Trigonal Cu3SbTe3S from first principles

Cu3SbTe3S was modelled from Cu3AsS4 (P-43m) by replacing As by Sb, then replacing 75% of the S by Te in an ordered pattern.

Structure relaxed by r2SCAN in a DFT program. Relaxed separately: the hybrid HSE06 and PBEsol.

Computing times, on virtual CPUs of a shared AMD EPYC server
Method | k-points | One run
r2SCAN | 7×7×7 | 2.4 min on 1 CPU
PBEsol | 7×7×7 | 86 s on 1 CPU
HSE06 | 6×6×6 | 1.7 min on 8 CPUs
One run is the wall time to compute the 8-atom cell from scratch, at fixed geometry with those k-points, plus any analysis of its bands, orbitals and charges, which differs between methods.

The formation energy's elemental references include the S8 molecule. HSE06 tends to make a metal's bands too wide and its moments too large, so a GGA is often nearer to measurement. The density of states is a broadened average over interpolated bands, and can be 20% or more from the value at the Fermi level itself.

The crystal is trigonal (R3m). Its primitive cell in JSON:
{"lattice_angstrom": [[3.4071, 4.8183, -0.027], [3.385, -2.417, 4.1863], [3.4071, -2.3858, -4.1863]], "species": ["Te", "Te", "Te", "S", "Cu", "Cu", "Cu", "Sb"], "fractional": [[0.2689, 0.2667, 0.2689], [0.2689, 0.7311, 0.7333], [0.7333, 0.7311, 0.2689], [0.7235, 0.2765, 0.7235], [0.9804, 0.4785, 0.5215], [0.5215, 0.0196, 0.5215], [0.5215, 0.4785, 0.9804], [0.982, 0.018, 0.982]]}

Property | r2SCAN | HSE06 | PBEsol
Formation energy (eV/atom) | −0.117 | −0.162 | −0.049
Volume per atom (Å³) | 25.69 | 25.78 | 24.98
Bulk modulus (GPa) | n/a | n/a | 61
Density of states within 0.4 eV of E_F (states/eV per atom) | 0.48 | 0.23 | 0.50
Shear modulus (GPa) | n/a | n/a | 14

It has no band gap in r2SCAN, and the states at the Fermi level are mainly Te p and Cu d. It has none in HSE06 either.

At 0 K, r2SCAN finds no imaginary vibration at the zone centre. Its r2SCAN energy of mixing from Cu3SbS4 and Cu3SbTe4 in the P-43m structure is +30 meV/atom.